Computed properties of SnGe5Se3TeS2 (Cm)

This crystal was built from SnGe5Se3Te3 (Cm; itself made from Ge2SeTe by substitution) by replacing 66.7% of the Te by S in an ordered pattern.

Method
Structure relaxed by PBEsol in the program GPAW. Also run on that structure: the hybrid HSE06 (VASP). Relaxed separately: the machine-learned potential PET-OMat-S.

Computing times, on virtual CPUs of a shared Intel Xeon server
Method | k-points | One run
PBEsol (GPAW) | 6×6×2 | 5 min on 2 CPUs
r2SCAN (VASP) | 6×6×2 | not given
TASK (GPAW) | 6×6×2 | 9.8 min on 2 CPUs
HSE06 (VASP) | 4×4×1 | not given
PET-OMat-S | n/a | under 1 s on 1 CPU
One run is the wall time to compute the 12-atom cell from scratch, at fixed geometry with those k-points, plus any analysis of its bands, orbitals and charges, which differs between methods.

Spin-orbit coupling is left out of the properties listed below, though the crystal holds Te. The formation energy's elemental references include the S8 molecule.

Properties
Property | Method and value
Band gap (eV) | HSE06 gives 0.32
Formation energy (eV/atom) | PBEsol gives −0.255, PET-OMat-S gives −0.225
Volume per atom (Å³) | PBEsol gives 22.47, PET-OMat-S gives 24.76
Bulk modulus (GPa) | PET-OMat-S gives 31

Stability
At 0 K, PET-OMat-S finds no imaginary vibration in a supercell of 48 atoms. Its PBEsol energy of mixing from SnGe5Se3Te3 and SnGe5Se3S3 in the Cm structure is +6 meV/atom.

Structure
{"space_group": "Cm (No. 8)", "abc_angstrom": [13.493, 3.958, 11.39], "angles": [90, 117.56, 90], "sites": [["Ge", "2a", 0.9976, 0, 0.2272], ["Ge", "2a", 0.6672, 0, 0.0776], ["Ge", "2a", 0.676, 0, 0.5954], ["Ge", "2a", 0.3483, 0, 0.4073], ["Ge", "2a", 0.3451, 0, 0.912], ["Se", "2a", 0.3188, 0, 0.1673], ["Se", "2a", 0.002, 0, 0.4985], ["Se", "2a", 0.6711, 0, 0.8447], ["Sn", "2a", 0.9993, 0, 0.7459], ["S", "2a", 0.9924, 0, 0.0049], ["Te", "2a", 0.6633, 0, 0.339], ["S", "2a", 0.3189, 0, 0.6802]]}